Relaxed structures: SnGe3Si2N8

Biaxial strain was applied to SnGe3Si2N8 in the (001) plane. Positive strain is tensile. Indices refer to the conventional cell of the ordered crystal (Pm). The atoms and the rest of the lattice relaxed, so that the only stress is the imposed one.

SnGe3Si2N8 (Pm), +1.2% biaxial strain in the (001) plane, relaxed in r2SCAN (VASP):
{"group": "Pm", "cell": {"a": 8.032, "b": 3.114, "c": 8.041, "beta": 119.74}, "sites": [["Ge", "1a", 0.2287, 0, 0.4017], ["Ge", "1b", 0.7707, 0.5, 0.5842], ["Ge", "1b", 0.8313, 0.5, 0.246], ["N", "1a", 0.3108, 0, 0.662], ["N", "1a", 0.3296, 0, 0.0287], ["N", "1a", 0.6951, 0, 0.6446], ["N", "1a", 0.9713, 0, 0.322], ["N", "1b", 0.0406, 0.5, 0.7129], ["N", "1b", 0.2949, 0.5, 0.3164], ["N", "1b", 0.6497, 0.5, 0.3192], ["N", "1b", 0.7107, 0.5, 0.9914], ["Si", "1a", 0.1706, 0, 0.7729], ["Si", "1b", 0.401, 0.5, 0.1685], ["Sn", "1a", 0.5952, 0, 0.8293]]}

SnGe3Si2N8 (Pm), +1.2% biaxial strain in the (001) plane, relaxed in PBE (VASP):
{"group": "Pm", "cell": {"a": 8.089, "b": 3.138, "c": 8.106, "beta": 119.75}, "sites": [["Ge", "1a", 0.2296, 0, 0.4024], ["Ge", "1b", 0.769, 0.5, 0.5835], ["Ge", "1b", 0.8317, 0.5, 0.2465], ["N", "1a", 0.3114, 0, 0.6632], ["N", "1a", 0.3289, 0, 0.028], ["N", "1a", 0.6909, 0, 0.6417], ["N", "1a", 0.9721, 0, 0.3253], ["N", "1b", 0.0397, 0.5, 0.7132], ["N", "1b", 0.2937, 0.5, 0.315], ["N", "1b", 0.6487, 0.5, 0.318], ["N", "1b", 0.7185, 0.5, 0.9918], ["Si", "1a", 0.1697, 0, 0.7724], ["Si", "1b", 0.4, 0.5, 0.1678], ["Sn", "1a", 0.5962, 0, 0.8311]]}

SnGe3Si2N8 (Pm), +2.4% biaxial strain in the (001) plane, relaxed in r2SCAN (VASP):
{"group": "Pm", "cell": {"a": 8.004, "b": 3.151, "c": 8.028, "beta": 119.08}, "sites": [["Ge", "1a", 0.8297, 0, 0.2233], ["Ge", "1b", 0.1863, 0.5, 0.7805], ["Ge", "1b", 0.5828, 0.5, 0.8276], ["N", "1a", 0.0523, 0, 0.7153], ["N", "1a", 0.3018, 0, 0.3327], ["N", "1a", 0.6523, 0, 0.3079], ["N", "1a", 0.6592, 0, 0.9661], ["N", "1b", 0.3268, 0.5, 0.6537], ["N", "1b", 0.335, 0.5, 0.047], ["N", "1b", 0.6898, 0.5, 0.6788], ["N", "1b", 0.9805, 0.5, 0.2955], ["Si", "1a", 0.4027, 0, 0.1756], ["Si", "1b", 0.2347, 0.5, 0.405], ["Sn", "1a", 0.7661, 0, 0.5911]]}

SnGe3Si2N8 (Pm), +2.4% biaxial strain in the (001) plane, relaxed in PBE (VASP):
{"group": "Pm", "cell": {"a": 8.078, "b": 3.175, "c": 8.097, "beta": 119.2}, "sites": [["Ge", "1a", 0.8289, 0, 0.2242], ["Ge", "1b", 0.1857, 0.5, 0.7778], ["Ge", "1b", 0.5826, 0.5, 0.8284], ["N", "1a", 0.0518, 0, 0.7094], ["N", "1a", 0.3015, 0, 0.3316], ["N", "1a", 0.6512, 0, 0.3088], ["N", "1a", 0.6547, 0, 0.9674], ["N", "1b", 0.3276, 0.5, 0.6519], ["N", "1b", 0.3332, 0.5, 0.0455], ["N", "1b", 0.7016, 0.5, 0.6909], ["N", "1b", 0.9801, 0.5, 0.2942], ["Si", "1a", 0.4016, 0, 0.1741], ["Si", "1b", 0.2338, 0.5, 0.4034], ["Sn", "1a", 0.7659, 0, 0.5924]]}

SnGe3Si2N8 (Pm), +3.6% biaxial strain in the (001) plane, other dimensions held, relaxed in r2SCAN (VASP):
{"group": "Pm", "cell": {"a": 8.132, "b": 3.188, "c": 8.166, "beta": 119.4}, "sites": [["Ge", "1a", 0.8258, 0, 0.222], ["Ge", "1b", 0.1895, 0.5, 0.7817], ["Ge", "1b", 0.5843, 0.5, 0.8246], ["N", "1a", 0.0551, 0, 0.7158], ["N", "1a", 0.2992, 0, 0.3319], ["N", "1a", 0.6513, 0, 0.3089], ["N", "1a", 0.659, 0, 0.9642], ["N", "1b", 0.3278, 0.5, 0.6534], ["N", "1b", 0.3348, 0.5, 0.0484], ["N", "1b", 0.6929, 0.5, 0.6791], ["N", "1b", 0.9777, 0.5, 0.2956], ["Si", "1a", 0.4018, 0, 0.1774], ["Si", "1b", 0.2315, 0.5, 0.4045], ["Sn", "1a", 0.7693, 0, 0.5923]]}

SnGe3Si2N8 (Pm), +3.6% biaxial strain in the (001) plane, other dimensions held, relaxed in PBE (VASP):
{"group": "Pm", "cell": {"a": 8.199, "b": 3.212, "c": 8.229, "beta": 119.46}, "sites": [["Ge", "1a", 0.8262, 0, 0.2223], ["Ge", "1b", 0.1891, 0.5, 0.7816], ["Ge", "1b", 0.5841, 0.5, 0.8246], ["N", "1a", 0.0548, 0, 0.7158], ["N", "1a", 0.2991, 0, 0.3315], ["N", "1a", 0.6514, 0, 0.3091], ["N", "1a", 0.6587, 0, 0.9644], ["N", "1b", 0.3275, 0.5, 0.653], ["N", "1b", 0.3348, 0.5, 0.0487], ["N", "1b", 0.693, 0.5, 0.6794], ["N", "1b", 0.9785, 0.5, 0.2953], ["Si", "1a", 0.4019, 0, 0.1775], ["Si", "1b", 0.2318, 0.5, 0.4042], ["Sn", "1a", 0.769, 0, 0.5926]]}
